Relaxed structures: ZrAuGe2

Films of ZrAuGe2 were cut with (100) or (101) faces. Each has the bulk's composition, and bare surfaces. Indices refer to the conventional cell of the ordered crystal (P4/nmm). The in-plane lattice was held at the bulk's, and all atoms relaxed.

The (100) surface of ZrAuGe2 (P4/nmm), 13.6 Å film, relaxed in PBEsol:
28
Lattice="3.8967 0 0 0 9.3043 0 0 0 24.6901" pbc="T T F"
Ge 0 1.656 6.181
Au 1.948 9.223 6.366
Ge 1.948 4.705 6.638
Zr 0 6.888 6.746
Au 0 0.144 8.387
Ge 0 4.63 8.4
Zr 1.948 2.503 8.496
Ge 1.948 7.345 8.494
Ge 0 1.966 10.384
Ge 1.948 4.676 10.404
Zr 0 6.834 10.45
Au 1.948 9.243 10.377
Au 0 0.123 12.345
Zr 1.948 2.521 12.345
Ge 0 4.667 12.345
Ge 1.948 7.404 12.345
Zr 0 6.834 14.24
Ge 0 1.966 14.306
Ge 1.948 4.676 14.286
Au 1.948 9.243 14.314
Zr 1.948 2.503 16.194
Ge 1.948 7.345 16.196
Au 0 0.144 16.303
Ge 0 4.63 16.29
Zr 0 6.888 17.944
Ge 1.948 4.705 18.052
Au 1.948 9.223 18.324
Ge 0 1.656 18.509

The (101) surface of ZrAuGe2 (P4/nmm), 14.4 Å film, relaxed in PBEsol:
32
Lattice="10.0873 0 0 0 3.8967 0 0 0 27.0767" pbc="T T F"
Ge 8.064 0 6.309
Au 9.503 1.948 7.11
Ge 4.297 0 7.374
Zr 1.533 0 8.326
Zr 6.337 1.948 8.253
Au 8.562 0 8.936
Ge 3.553 1.948 8.915
Ge 0.304 1.948 9.772
Ge 6.002 0 10.123
Au 7.926 1.948 10.827
Ge 2.798 0 10.878
Zr 4.765 1.948 11.731
Zr 0.06 0 11.802
Au 7.045 0 12.61
Ge 2.04 1.948 12.622
Ge 8.848 1.948 13.359
Ge 4.553 0 13.718
Ge 1.273 0 14.455
Au 6.356 1.948 14.467
Zr 8.636 0 15.345
Zr 3.253 1.948 15.275
Au 5.475 0 16.25
Ge 0.516 1.948 16.199
Ge 7.399 1.948 16.954
Ge 3.01 0 17.305
Au 4.839 1.948 18.14
Ge 9.848 0 18.162
Zr 7.064 0 18.824
Zr 1.781 1.948 18.751
Ge 9.104 1.948 19.703
Au 3.898 0 19.967
Ge 5.337 1.948 20.767
